Relaxed structures: In5AlAs2Sb4

One point defect at a time was put into In5AlAs2Sb4: In vacancy (site 1 of 5); In vacancy (site 5 of 5); In-on-Sb antisite (site 4 of 4). The perfect cell has 24 atoms. Its lattice was held, and the atoms relaxed.

In5AlAs2Sb4 (Pmm2), relaxed in PBEsol (VASP):
{"group": "Pmm2", "cell": {"a": 5.485, "b": 5.799, "c": 9.261}, "sites": [["Al", "1c", 0.5, 0, 0.7732], ["As", "1a", 0, 0, 0.5621], ["As", "1d", 0.5, 0.5, 0.06], ["In", "1b", 0, 0.5, 0.2671], ["In", "1b", 0, 0.5, 0.6003], ["In", "1b", 0, 0.5, 0.9465], ["In", "1c", 0.5, 0, 0.0943], ["In", "1c", 0.5, 0, 0.4603], ["Sb", "1a", 0, 0, 0.2333], ["Sb", "1a", 0, 0, 0.8737], ["Sb", "1d", 0.5, 0.5, 0.3877], ["Sb", "1d", 0.5, 0.5, 0.7415]]}

A neutral In vacancy (site 1 of 5) in In5AlAs2Sb4 (Pmm2), 24-atom cell, relaxed in PBEsol (VASP):
23
Lattice="-5.7989 5.4847 0 5.7989 5.4847 0 0 -5.4847 -9.2609" pbc="T T T"
In 2.93 2.514 -8.63
In -2.9 2.946 -8.619
Sb 0.021 2.874 -8.502
Sb 0.029 -3.075 -8.282
Sb -2.869 -0.008 -7.186
Al 0.007 5.306 -7.149
Sb 2.848 -0.016 -6.921
Al -0.017 0.135 -6.525
As 0.006 -2.356 -5.665
In -2.908 2.565 -5.456
In 2.905 2.917 -5.451
As 0.008 2.518 -5.436
In -0.011 5.823 -4.313
Sb -2.93 5.472 -3.957
Sb 2.848 5.451 -3.668
In -0.022 0.002 -3.138
Sb 0.029 2.895 -2.653
In 2.901 2.486 -2.279
In -2.865 2.906 -2.322
Sb 0.016 8.186 -2.211
As 2.665 5.469 -0.882
As -2.741 5.423 -0.72
In -0.028 5.299 -0.335

A neutral In vacancy (site 5 of 5) in In5AlAs2Sb4 (Pmm2), 24-atom cell, relaxed in PBEsol (VASP):
23
Lattice="-5.7989 5.4847 0 5.7989 5.4847 0 0 -5.4847 -9.2609" pbc="T T T"
In -2.915 2.555 -8.699
Sb 0.049 2.706 -8.267
Sb -0.077 -2.78 -8.246
Al -0.037 -0.043 -7.253
Al 0.008 5.421 -7.249
Sb 2.885 -0.06 -7.07
Sb -2.914 -0.022 -6.786
In 2.879 2.644 -5.752
As -0.015 -2.714 -5.33
As -0.019 2.775 -5.318
In -2.917 2.879 -5.193
In -0.001 0.027 -4.329
In -0.028 5.526 -4.326
Sb 2.885 5.708 -3.738
Sb -2.914 5.464 -3.575
In 2.888 2.908 -2.583
Sb -0.048 2.76 -2.322
Sb 0.021 8.246 -2.296
In -0.03 0.013 -0.996
In -0.003 5.48 -0.997
As -2.916 5.424 -0.826
As 2.883 5.486 -0.62
In -2.908 2.732 -0.253

A neutral In-on-Sb antisite (site 4 of 4) in In5AlAs2Sb4 (Pmm2), 24-atom cell, relaxed in PBEsol (VASP):
24
Lattice="-5.7989 5.4847 0 5.7989 5.4847 0 0 -5.4847 -9.2609" pbc="T T T"
In -2.865 2.742 -8.753
In 2.865 2.742 -8.753
Sb 0 -2.742 -8.196
Sb 0 2.742 -8.026
Al 0 -0.044 -7.166
Al 0 5.528 -7.166
Sb -2.899 0 -6.855
Sb 2.899 0 -6.855
In -2.916 2.742 -5.54
In 2.916 2.742 -5.54
As 0 2.742 -5.252
As 0 -2.742 -5.23
In 0 0.009 -4.238
In 0 5.476 -4.238
Sb -2.899 5.485 -3.57
Sb 2.899 5.485 -3.57
In -2.886 2.742 -2.444
In 2.886 2.742 -2.444
In 0 8.227 -2.3
Sb 0 2.742 -2.055
In 0 -0.06 -0.919
In 0 5.545 -0.919
As -2.899 5.485 -0.55
As 2.899 5.485 -0.55
